Relaxed structures: Zn2SiO4

One point defect at a time was put into Zn2SiO4: Si vacancy; Zn vacancy. The perfect cell has 28 atoms. Its lattice was held, and the atoms relaxed.

A neutral Si vacancy in Zn2SiO4 (I-42d), 28-atom cell, spin-polarized, relaxed in PBE (VASP):
{"group": "P-4", "cell": {"a": 7.123, "c": 6.518}, "sites": [["O", "4h", 0.0092, 0.2372, 0.371], ["O", "4h", 0.0139, 0.6945, 0.8885], ["O", "4h", 0.193, 0.4826, 0.6074], ["O", "4h", 0.3086, 0.4896, 0.1425], ["Si", "1c", 0.5, 0.5, 0], ["Si", "2g", 0, 0.5, 0.7494], ["Zn", "4h", 0.1603, 0.2543, 0.1255], ["Zn", "4h", 0.2439, 0.6662, 0.377]]}
